Relaxed structures: VO2

Films of VO2 with (010) faces were cut to different thicknesses. Each has the bulk's composition, and bare surfaces. The in-plane lattice was held at the bulk's, and all atoms relaxed.

The (010) surface of VO2 (P-1), 5.0 Å film, spin-polarized, relaxed in r2SCAN:
12
Lattice="5.8869 0.0147 0 -1.4619 4.6208 0 0 0 16.9362" pbc="T T F"
O 2.227 4.138 6.56
O -0.759 4.075 6.665
V 2.152 0.39 7.323
V 3.615 3.66 7.432
O 3.497 1.906 7.812
O 0.919 1.779 8.044
O 3.55 4.452 8.892
O 0.972 4.324 9.124
V 0.855 2.571 9.504
V 3.779 1.22 9.613
O -0.658 2.141 10.272
O 2.242 2.092 10.376

The (010) surface of VO2 (P-1), 5.0 Å film, spin-polarized, relaxed in PBEsol:
12
Lattice="5.8722 0 0 -1.4699 4.6587 0 0 0 16.9362" pbc="T T F"
O 2.186 4.207 6.601
O -0.719 4.116 6.725
V 2.144 0.402 7.408
V 3.593 3.701 7.44
O 3.492 1.912 7.811
O 0.932 1.765 8.018
O 3.51 4.501 8.918
O 0.95 4.354 9.125
V 3.768 1.205 9.528
V 0.849 2.564 9.496
O 5.161 2.149 10.211
O 2.256 2.058 10.335

The (010) surface of VO2 (P-1), 10.0 Å film, spin-polarized, relaxed in r2SCAN:
24
Lattice="5.8869 0.0147 0 -1.4619 4.6208 0 0 0 21.9382" pbc="T T F"
O 2.227 4.141 6.504
O -0.764 4.049 6.625
V 2.156 0.408 7.213
V 3.612 3.638 7.397
O 3.481 1.913 7.777
O 0.916 1.781 7.946
O 3.547 4.434 8.865
O 0.951 4.336 9.004
V 0.822 2.595 9.39
V 3.778 1.104 9.653
O -0.694 2.249 10.08
O 2.185 2.063 10.402
O 3.769 0.345 11.536
O 0.76 0.144 11.858
V 2.175 1.303 12.285
V 3.67 4.433 12.548
O 3.54 2.692 12.934
O 0.944 2.595 13.073
O 5.038 0.627 13.992
O 2.472 0.495 14.161
V 0.879 3.39 14.541
V 3.797 2 14.725
O -0.632 2.964 15.313
O 2.265 2.888 15.434

The (010) surface of VO2 (P-1), 10.0 Å film, spin-polarized, relaxed in PBEsol:
24
Lattice="5.8722 0 0 -1.4699 4.6587 0 0 0 21.9382" pbc="T T F"
O 2.194 4.209 6.613
O -0.714 4.115 6.737
V 2.161 0.421 7.376
V 3.6 3.674 7.455
O 3.458 1.921 7.864
O 0.913 1.77 7.989
O 3.498 4.484 8.924
O 0.903 4.361 9.077
V 0.798 2.587 9.446
V 3.75 1.084 9.646
O 5.129 2.248 10.098
O 2.169 2.063 10.454
O 3.763 0.348 11.484
O 0.803 0.162 11.84
V 2.182 1.327 12.292
V 3.665 4.482 12.492
O 3.56 2.708 12.861
O 0.965 2.585 13.014
O 5.02 0.64 13.949
O 2.475 0.49 14.074
V 0.862 3.395 14.483
V 3.771 1.99 14.563
O -0.696 2.954 15.201
O 2.268 2.86 15.325

The (010) surface of VO2 (P-1), 15.0 Å film, spin-polarized, relaxed in r2SCAN:
36
Lattice="5.8869 0.0147 0 -1.4619 4.6208 0 0 0 26.9402" pbc="T T F"
O 2.236 4.14 6.437
O -0.756 4.05 6.558
V 2.165 0.409 7.145
V 3.621 3.638 7.33
O 3.49 1.913 7.71
O 0.922 1.783 7.875
O 3.555 4.433 8.799
O 0.958 4.337 8.936
V 0.828 2.597 9.319
V 3.788 1.104 9.589
O -0.685 2.249 10.013
O 2.194 2.065 10.329
O 3.774 0.346 11.475
O 0.765 0.144 11.798
V 2.183 1.315 12.21
V 3.675 4.416 12.487
O 3.521 2.697 12.884
O 0.938 2.596 13.003
O 5.037 0.61 13.937
O 2.455 0.508 14.056
V 0.838 3.41 14.453
V 3.793 1.89 14.73
O -0.677 3.047 15.142
O 2.201 2.859 15.465
O 3.782 1.14 16.612
O 0.773 0.941 16.927
V 2.187 2.102 17.351
V 5.147 0.608 17.621
O 3.555 3.489 18.004
O 0.958 3.393 18.141
O 5.053 1.422 19.065
O 2.486 1.293 19.23
V 0.893 4.188 19.61
V 3.81 2.796 19.795
O -0.617 3.761 20.382
O 2.278 3.686 20.503

The (010) surface of VO2 (P-1), 15.0 Å film, spin-polarized, relaxed in PBEsol:
36
Lattice="5.8722 0 0 -1.4699 4.6587 0 0 0 26.9402" pbc="T T F"
O 2.196 4.204 6.612
O -0.712 4.108 6.739
V 2.165 0.417 7.374
V 3.602 3.668 7.455
O 3.458 1.914 7.865
O 0.91 1.768 7.979
O 3.497 4.478 8.925
O 0.901 4.359 9.077
V 0.793 2.583 9.436
V 3.751 1.075 9.651
O 5.128 2.244 10.096
O 2.171 2.067 10.44
O 3.76 0.345 11.49
O 0.799 0.159 11.846
V 2.18 1.343 12.271
V 3.663 4.445 12.494
O 3.514 2.705 12.912
O 0.944 2.589 12.998
O 5.008 0.625 13.942
O 2.438 0.509 14.028
V 0.82 3.427 14.446
V 3.772 1.871 14.669
O -0.719 3.055 15.094
O 2.193 2.869 15.451
O 3.782 1.147 16.5
O 0.825 0.97 16.844
V 2.201 2.139 17.289
V 5.16 0.63 17.504
O 3.582 3.514 17.864
O 0.985 3.395 18.016
O 5.042 1.446 18.961
O 2.494 1.3 19.075
V 0.88 4.205 19.485
V 3.787 2.797 19.566
O -0.678 3.765 20.201
O 2.286 3.669 20.328
